Computed properties of WTa3S2Se6 (P3m1)

This crystal was modelled from WMo3S2Se6 (P3m1; itself made from MoSe2 by substitution) by replacing Mo by Ta.

Structure relaxed by rVV10 in a DFT program.

Computing times, on virtual CPUs of a shared Intel Xeon (Granite Rapids) server
Method | k-points | One run
rVV10 | 12×12×2 | 2.5 min on 2 CPUs
One run is the wall time to compute the 12-atom cell from scratch, at fixed geometry with those k-points, plus any analysis of its bands, orbitals and charges, which differs between methods.

The density of states is a broadened average over interpolated bands, and can be 20% or more from the value at the Fermi level itself. The orbitals' densities at the program's own Fermi level add up to more than the rVV10 density of states. Two such values in three are over 10% too low, and some by half. The formation energy's elemental references include the S8 molecule. The geometry comes from the rVV10 functional, which tends to make lattice constants too large, by up to about 3%.

The crystal is trigonal (P3m1). Its primitive cell in fractional coordinates:
a, b, c = 3.426, 3.426, 25.785 Å; α, β, γ = 90°, 90°, 120°
S 0.6667 0.3333 0.313
S 0.3333 0.6667 0.6858
Se 0.6667 0.3333 0.4395
Se 0.3333 0.6667 0.1943
Se 0.3333 0.6667 0.0611
Se 0.6667 0.3333 0.9387
Se 0.6667 0.3333 0.8055
Se 0.3333 0.6667 0.5624
Ta 0.3333 0.6667 0.372
Ta 0.6667 0.3333 0.1278
Ta 0.3333 0.6667 0.8721
W 0.6667 0.3333 0.6278

Formation energy (eV/atom): rVV10 gives −0.750
Volume per atom (Å³): rVV10 gives 21.84
Density of states within 0.4 eV of E_F (states/eV per atom): rVV10 gives 0.51

It has no band gap in rVV10, and the states at the Fermi level are mainly Ta d.